Computed properties of NbSi2C2Sn (P3m1)

NbSi2C2Sn was built from GeSi2C2Sn (P3m1; itself made from SiC by substitution) by replacing Ge by Nb.

PBEsol: plane-wave DFT (VASP), gave the structure
PET-OMAD-S: machine-learned potential, relaxed for itself

Computing times, on virtual CPUs of a shared server
Method | k-points | One run
PBEsol (VASP) | 11×11×4 | 1.9 min on 1 CPU
PET-OMAD-S | n/a | under 1 s on 1 CPU
One run is the wall time to compute the 6-atom cell from scratch, at fixed geometry with those k-points, plus any analysis of its bands, orbitals and charges, which differs between methods.

The cell's proportions changed by 30% as it relaxed. A machine-learned potential finds that this structure, once disturbed, distorts and gains at least 98 meV per atom. The density of states is a broadened average over interpolated bands, and can be 20% or more from the value at the Fermi level itself. The formation energy's elemental references include diamond-cubic C.

Formation energy (eV/atom): PBEsol gives 0.405, PET-OMAD-S gives 0.366
Volume per atom (Å³): PBEsol gives 14.64, PET-OMAD-S gives 14.66
Density of states at E_F (states/eV per atom): PBEsol gives 0.68

It has no band gap in PBEsol.

At 0 K, PET-OMAD-S finds it unstable against strain. In PBEsol it is unstable against its elements.

data_NbSi2C2Sn
_symmetry_space_group_name_H-M 'P3m1'
_symmetry_Int_Tables_number 156
_cell_length_a 3.148
_cell_length_b 3.148
_cell_length_c 10.229
_cell_angle_alpha 90
_cell_angle_beta 90
_cell_angle_gamma 120
loop_
_atom_site_label
_atom_site_fract_x
_atom_site_fract_y
_atom_site_fract_z
C1 0.6667 0.3333 0.4012
C2 0.3333 0.6667 0.6427
Si1 0.6667 0.3333 0.5797
Si2 0.3333 0.6667 0.8245
Nb1 0 0 0.0119
Sn1 0 0 0.29